Relaxed structures: Zn3SSeTe

One point defect at a time was put into Zn3SSeTe: Te-on-Se antisite; Zn-on-Te antisite. The perfect cell has 24 atoms. Its lattice was held, and the atoms relaxed.

A neutral Te-on-Se antisite in Zn3SSeTe (P3m1), 24-atom cell, relaxed in PBEsol (VASP):
{"group": "P3m1", "cell": {"a": 8.055, "c": 9.87}, "sites": [["S", "1c", "2/3", "1/3", 0.9083], ["S", "3d", 0.1654, 0.3308, 0.9147], ["Se", "3d", 0.3338, 0.1669, 0.5952], ["Te", "1a", 0, 0, 0.2469], ["Te", "1b", "1/3", "2/3", 0.5899], ["Te", "3d", 0.5027, 0.0055, 0.2396], ["Zn", "1a", 0, 0, 0.9828], ["Zn", "1b", "1/3", "2/3", 0.3303], ["Zn", "1c", "2/3", "1/3", 0.6746], ["Zn", "3d", 0.1606, 0.3213, 0.6804], ["Zn", "3d", 0.3332, 0.1666, 0.3505], ["Zn", "3d", 0.501, 0.002, 0.9754]]}

A neutral Zn-on-Te antisite in Zn3SSeTe (P3m1), 24-atom cell, relaxed in PBEsol (VASP):
{"group": "P3m1", "cell": {"a": 8.055, "c": 9.87}, "sites": [["S", "1c", "2/3", "1/3", 0.9138], ["S", "3d", 0.1687, 0.3375, 0.9109], ["Se", "1b", "1/3", "2/3", 0.5919], ["Se", "3d", 0.3324, 0.1662, 0.5966], ["Te", "3d", 0.5016, 0.0031, 0.2444], ["Zn", "1a", 0, 0, 0.2212], ["Zn", "1a", 0, 0, 0.9792], ["Zn", "1b", "1/3", "2/3", 0.347], ["Zn", "1c", "2/3", "1/3", 0.6778], ["Zn", "3d", 0.0021, 0.501, 0.9759], ["Zn", "3d", 0.1678, 0.3357, 0.6766], ["Zn", "3d", 0.3194, 0.1597, 0.3521]]}
